Relaxed structures: TlZnCl3

Films of TlZnCl3 with (001) faces were cut to different thicknesses. Each has the bulk's composition, and bare surfaces. Indices refer to the conventional cell of the ordered crystal (C2/m). The in-plane lattice was held at the bulk's, and all atoms relaxed.

TlZnCl3 (C2/m), relaxed in r2SCAN:
{"group": "C2/m", "cell": {"a": 11.941, "b": 9.474, "c": 4.952, "beta": 90.21}, "sites": [["Cl", "4i", 0.1028, 0.5, 0.7641], ["Cl", "8j", 0.1239, 0.2084, 0.2412], ["Tl", "4i", 0.2022, 0, 0.7628], ["Zn", "4g", 0, 0.3294, 0]]}

The (001) surface of TlZnCl3 (C2/m), 4.9 Å film, relaxed in HSE06:
10
Lattice="7.8819 -0.0573 0 -2.0361 7.6146 0 0 0 15.3372" pbc="T T F"
Cl 3.803 3.098 6.373
Cl 0.042 2.588 6.474
Cl 3.351 6.866 6.474
Tl 0.055 5.997 6.894
Zn 1.914 2.53 7.669
Zn 3.878 5.069 7.669
Tl 5.737 1.602 8.443
Cl 2.441 0.733 8.863
Cl 5.75 5.011 8.863
Cl 1.989 4.501 8.964

The (001) surface of TlZnCl3 (C2/m), 4.9 Å film, relaxed in PBEsol:
10
Lattice="7.6105 0.0007 0 -1.9118 7.3665 0 0 0 15.3372" pbc="T T F"
Cl 3.734 3 6.382
Cl 0.019 2.512 6.454
Cl 3.272 6.717 6.454
Tl 0.095 5.814 6.884
Zn 1.857 2.454 7.669
Zn 3.79 4.953 7.669
Tl 5.552 1.593 8.453
Cl 2.375 0.69 8.883
Cl 5.627 4.895 8.883
Cl 1.913 4.408 8.955

The (001) surface of TlZnCl3 (C2/m), 4.9 Å film, relaxed in r2SCAN:
10
Lattice="7.6209 0.094 0 -1.8241 7.4 0 0 0 15.3372" pbc="T T F"
Cl 0.064 2.509 6.435
Cl 3.807 3.044 6.408
Cl 3.384 6.802 6.435
Tl 0.071 5.934 6.835
Zn 1.9 2.51 7.669
Zn 3.845 5.024 7.669
Tl 5.674 1.6 8.502
Cl 2.361 0.732 8.902
Cl 1.939 4.489 8.93
Cl 5.682 5.025 8.902

The (001) surface of TlZnCl3 (C2/m), 9.7 Å film, relaxed in HSE06:
20
Lattice="7.8819 -0.0573 0 -2.0361 7.6146 0 0 0 20.1906" pbc="T T F"
Cl 3.839 3.07 6.324
Cl 0.046 2.561 6.37
Cl 3.378 6.869 6.37
Tl 0.1 5.963 6.631
Zn 1.92 2.504 7.556
Zn 3.904 5.07 7.556
Tl 5.821 1.537 8.495
Cl 2.411 0.663 8.717
Cl 5.81 5.057 8.717
Cl 1.942 4.537 8.772
Cl 3.823 3.083 11.419
Cl -0.045 2.563 11.474
Cl 3.354 6.957 11.474
Tl -0.056 6.083 11.695
Zn 1.86 2.55 12.634
Zn 3.845 5.116 12.634
Tl 5.665 1.657 13.559
Cl 2.386 0.751 13.821
Cl 5.719 5.059 13.821
Cl 1.926 4.55 13.866

The (001) surface of TlZnCl3 (C2/m), 9.7 Å film, relaxed in PBEsol:
20
Lattice="7.6105 0.0007 0 -1.9118 7.3665 0 0 0 20.1906" pbc="T T F"
Cl 0.002 2.51 6.473
Cl 3.743 2.992 6.459
Cl 3.269 6.735 6.473
Tl 0.119 5.795 6.74
Zn 1.839 2.445 7.682
Zn 3.795 4.973 7.682
Tl 5.609 1.549 8.626
Cl 2.332 0.631 8.852
Cl 1.849 4.458 8.894
Cl 5.674 4.951 8.852
Cl -0.054 2.476 11.338
Cl 3.772 2.97 11.297
Cl 3.288 6.797 11.338
Tl 0.012 5.878 11.565
Zn 1.826 2.454 12.508
Zn 3.782 4.983 12.508
Tl 5.501 1.632 13.45
Cl 2.352 0.693 13.717
Cl 1.878 4.435 13.731
Cl 5.619 4.917 13.717

The (001) surface of TlZnCl3 (C2/m), 9.7 Å film, relaxed in r2SCAN:
20
Lattice="7.6209 0.094 0 -1.8241 7.4 0 0 0 20.1906" pbc="T T F"
Cl 0.042 2.535 6.404
Cl 3.795 3.054 6.429
Cl 3.354 6.816 6.404
Tl 0.096 5.915 6.649
Zn 1.871 2.514 7.639
Zn 3.833 5.051 7.639
Tl 5.706 1.576 8.623
Cl 2.317 0.686 8.824
Cl 1.874 4.539 8.847
Cl 5.715 5.079 8.824
Cl 3.845 3.014 11.344
Cl 0.005 2.475 11.366
Cl 3.402 6.868 11.366
Tl 0.014 5.978 11.568
Zn 1.886 2.502 12.551
Zn 3.849 5.04 12.551
Tl 5.623 1.639 13.542
Cl 2.365 0.737 13.787
Cl 1.925 4.5 13.761
Cl 5.677 5.019 13.787

The (001) surface of TlZnCl3 (C2/m), 14.6 Å film, relaxed in PBEsol:
30
Lattice="7.6105 0.0007 0 -1.9118 7.3665 0 0 0 25.0439" pbc="T T F"
Cl 3.764 2.976 6.445
Cl 0.016 2.489 6.474
Cl 3.293 6.726 6.474
Tl 0.153 5.769 6.726
Zn 1.862 2.426 7.667
Zn 3.818 4.956 7.667
Tl 5.625 1.537 8.655
Cl 2.363 0.613 8.839
Cl 5.699 4.925 8.839
Cl 1.879 4.435 8.887
Cl -0.052 2.473 11.334
Cl 3.292 6.796 11.334
Cl 3.777 2.966 11.365
Tl 0.023 5.87 11.455
Zn 1.813 2.451 12.522
Zn 3.782 4.997 12.522
Tl 5.572 1.577 13.589
Cl 2.303 0.651 13.71
Cl 1.818 4.481 13.679
Cl 5.647 4.974 13.71
Cl -0.104 2.522 16.205
Cl 3.716 3.013 16.157
Cl 3.232 6.834 16.205
Tl -0.03 5.911 16.389
Zn 1.777 2.492 17.377
Zn 3.733 5.021 17.377
Tl 5.442 1.678 18.318
Cl 2.302 0.721 18.57
Cl 1.831 4.471 18.599
Cl 5.579 4.958 18.57

The (001) surface of TlZnCl3 (C2/m), 14.6 Å film, relaxed in r2SCAN:
30
Lattice="7.6209 0.094 0 -1.8241 7.4 0 0 0 25.0439" pbc="T T F"
Cl 0.034 2.531 6.361
Cl 3.793 3.055 6.372
Cl 3.356 6.825 6.361
Tl 0.109 5.905 6.589
Zn 1.871 2.512 7.581
Zn 3.835 5.052 7.581
Tl 5.697 1.582 8.612
Cl 2.329 0.685 8.766
Cl 1.881 4.534 8.794
Cl 5.719 5.068 8.766
Cl 0 2.495 11.313
Cl 3.382 6.868 11.313
Cl 3.829 3.027 11.356
Tl 0.02 5.974 11.41
Zn 1.86 2.511 12.522
Zn 3.834 5.063 12.522
Tl 5.674 1.6 13.634
Cl 2.312 0.706 13.731
Cl 1.865 4.546 13.688
Cl 5.694 5.079 13.731
Cl 3.813 3.04 16.25
Cl -0.025 2.506 16.278
Cl 3.365 6.889 16.278
Tl -0.003 5.991 16.432
Zn 1.858 2.522 17.463
Zn 3.823 5.061 17.463
Tl 5.585 1.669 18.455
Cl 2.338 0.748 18.683
Cl 1.901 4.518 18.672
Cl 5.66 5.043 18.683

The (001) surface of TlZnCl3 (C2/m), 19.4 Å film, relaxed in PBEsol:
40
Lattice="7.6105 0.0007 0 -1.9118 7.3665 0 0 0 29.8973" pbc="T T F"
Cl 3.787 2.958 6.434
Cl 0.04 2.473 6.463
Cl 3.315 6.707 6.463
Tl 0.179 5.749 6.712
Zn 1.886 2.407 7.656
Zn 3.843 4.937 7.656
Tl 5.649 1.518 8.647
Cl 2.388 0.594 8.826
Cl 5.724 4.906 8.826
Cl 1.904 4.415 8.876
Cl -0.028 2.447 11.332
Cl 3.808 2.942 11.347
Cl 3.323 6.78 11.332
Tl 0.064 5.839 11.439
Zn 1.845 2.427 12.502
Zn 3.813 4.972 12.502
Tl 5.59 1.564 13.612
Cl 2.347 0.632 13.692
Cl 1.856 4.452 13.668
Cl 5.677 4.937 13.692
Cl -0.108 2.53 16.205
Cl 3.713 3.016 16.229
Cl 3.222 6.836 16.205
Tl -0.021 5.904 16.285
Zn 1.756 2.496 17.395
Zn 3.724 5.041 17.395
Tl 5.505 1.629 18.458
Cl 2.246 0.688 18.566
Cl 1.761 4.525 18.551
Cl 5.597 5.02 18.566
Cl 3.665 3.053 21.021
Cl -0.155 2.561 21.072
Cl 3.181 6.874 21.072
Tl -0.08 5.95 21.25
Zn 1.726 2.53 22.242
Zn 3.683 5.061 22.242
Tl 5.39 1.718 23.185
Cl 2.254 0.761 23.434
Cl 5.529 4.994 23.434
Cl 1.782 4.509 23.464

The (001) surface of TlZnCl3 (C2/m), 19.4 Å film, relaxed in r2SCAN:
40
Lattice="7.6209 0.094 0 -1.8241 7.4 0 0 0 29.8973" pbc="T T F"
Cl 0.059 2.512 6.307
Cl 3.82 3.034 6.321
Cl 3.38 6.805 6.307
Tl 0.136 5.884 6.535
Zn 1.896 2.493 7.527
Zn 3.86 5.032 7.527
Tl 5.722 1.563 8.563
Cl 2.35 0.666 8.714
Cl 1.904 4.517 8.739
Cl 5.742 5.051 8.714
Cl 0.003 2.484 11.265
Cl 3.838 3.02 11.299
Tl 0.039 5.959 11.349
Cl 3.394 6.867 11.265
Zn 1.868 2.503 12.461
Zn 3.843 5.057 12.461
Tl 5.665 1.607 13.622
Cl 1.878 4.536 13.631
Cl 2.331 0.702 13.673
Cl 5.703 5.062 13.673
Cl -0.035 2.532 16.224
Cl 3.337 6.891 16.224
Cl 3.79 3.057 16.266
Tl 0.003 5.987 16.276
Zn 1.825 2.537 17.436
Zn 3.8 5.09 17.436
Tl 5.629 1.635 18.548
Cl 2.275 0.726 18.632
Cl 1.83 4.574 18.598
Cl 5.666 5.11 18.632
Cl -0.074 2.542 21.183
Cl 3.765 3.077 21.158
Cl 3.318 6.927 21.183
Tl -0.054 6.031 21.334
Zn 1.808 2.561 22.37
Zn 3.772 5.1 22.37
Tl 5.532 1.71 23.363
Cl 2.288 0.788 23.59
Cl 1.849 4.559 23.576
Cl 5.609 5.081 23.59
